Relaxed structures: MgCu2Zn4

Films of MgCu2Zn4 were cut with (100) or (101) faces. Each has the bulk's composition, and bare surfaces. Indices refer to the conventional cell of the ordered crystal (I4/mmm). The in-plane lattice was held at the bulk's, and all atoms relaxed.

MgCu2Zn4 (I4/mmm), relaxed in r2SCAN+D4:
{"group": "I4/mmm", "cell": {"a": 6.334, "c": 4.891}, "sites": [["Cu", "4d", 0, 0.5, 0.25], ["Mg", "2a", 0, 0, 0], ["Zn", "8h", 0.1956, 0.1956, 0.5]]}

The (100) surface of MgCu2Zn4 (I4/mmm), 9.5 Å film, relaxed in r2SCAN:
21
Lattice="4.9098 0 0 0 6.3622 0 0 0 21.8231" pbc="T T F"
Zn 0 1.881 6.573
Zn 0 4.481 6.573
Mg 2.455 3.181 7.439
Cu 1.21 0 7.855
Cu 3.7 0 7.855
Zn 0 1.943 9.06
Zn 0 4.419 9.06
Zn 2.455 1.305 9.627
Zn 2.455 5.057 9.627
Mg 0 0 10.912
Cu 1.245 3.181 10.912
Cu 3.665 3.181 10.912
Zn 2.455 1.305 12.196
Zn 2.455 5.057 12.196
Zn 0 1.943 12.764
Zn 0 4.419 12.764
Cu 1.21 0 13.969
Cu 3.7 0 13.969
Mg 2.455 3.181 14.384
Zn 0 1.881 15.251
Zn 0 4.481 15.251

The (100) surface of MgCu2Zn4 (I4/mmm), 9.5 Å film, relaxed in PBEsol:
21
Lattice="4.8887 0 0 0 6.3402 0 0 0 21.8231" pbc="T T F"
Zn 0 1.868 6.576
Zn 0 4.473 6.576
Mg 2.444 3.17 7.436
Cu 1.208 0 7.859
Cu 3.681 0 7.859
Zn 0 1.935 9.06
Zn 0 4.406 9.06
Zn 2.444 1.306 9.628
Zn 2.444 5.035 9.628
Mg 0 0 10.912
Cu 1.237 3.17 10.912
Cu 3.651 3.17 10.912
Zn 2.444 1.306 12.195
Zn 2.444 5.035 12.195
Zn 0 1.935 12.763
Zn 0 4.406 12.763
Cu 1.208 0 13.964
Cu 3.681 0 13.964
Mg 2.444 3.17 14.387
Zn 0 1.868 15.247
Zn 0 4.473 15.247

The (100) surface of MgCu2Zn4 (I4/mmm), 9.5 Å film, relaxed in r2SCAN+D4:
21
Lattice="4.8911 0 0 0 6.3339 0 0 0 21.8231" pbc="T T F"
Zn 0 1.871 6.577
Zn 0 4.463 6.577
Mg 2.446 3.167 7.451
Cu 1.207 0 7.86
Cu 3.684 0 7.86
Zn 0 1.933 9.062
Zn 0 4.401 9.062
Zn 2.446 1.299 9.633
Zn 2.446 5.035 9.633
Mg 0 0 10.912
Cu 1.239 3.167 10.912
Cu 3.652 3.167 10.912
Zn 2.446 1.299 12.191
Zn 2.446 5.035 12.191
Zn 0 1.933 12.761
Zn 0 4.401 12.761
Cu 1.207 0 13.963
Cu 3.684 0 13.963
Mg 2.446 3.167 14.373
Zn 0 1.871 15.246
Zn 0 4.463 15.246

The (101) surface of MgCu2Zn4 (I4/mmm), 7.7 Å film, relaxed in r2SCAN:
14
Lattice="5.125 -0.0008 0 -1.1752 4.9884 0 0 0 19.2269" pbc="T T F"
Zn 0.349 1.291 6.48
Zn 2.773 4.353 6.48
Cu 0.324 3.801 6.781
Mg 2.764 1.869 7.592
Cu -0.909 4.777 8.71
Zn 0.037 2.406 8.851
Zn 1.617 4.401 8.851
Zn 1.586 1.179 10.376
Zn 3.166 3.174 10.376
Cu 4.111 0.802 10.517
Mg 0.439 3.71 11.635
Cu 2.878 1.779 12.446
Zn 0.429 1.227 12.746
Zn 2.854 4.289 12.746

The (101) surface of MgCu2Zn4 (I4/mmm), 7.7 Å film, relaxed in PBEsol:
14
Lattice="5.1063 0 0 -1.1701 4.9704 0 0 0 19.2269" pbc="T T F"
Zn 0.355 1.287 6.484
Zn 2.765 4.33 6.484
Cu 0.314 3.795 6.785
Mg 2.761 1.858 7.595
Cu -0.907 4.762 8.712
Zn 0.037 2.397 8.849
Zn 1.611 4.385 8.849
Zn 1.58 1.175 10.378
Zn 3.155 3.163 10.378
Cu 4.098 0.798 10.515
Mg 0.431 3.702 11.632
Cu 2.878 1.764 12.441
Zn 0.427 1.23 12.743
Zn 2.836 4.273 12.743
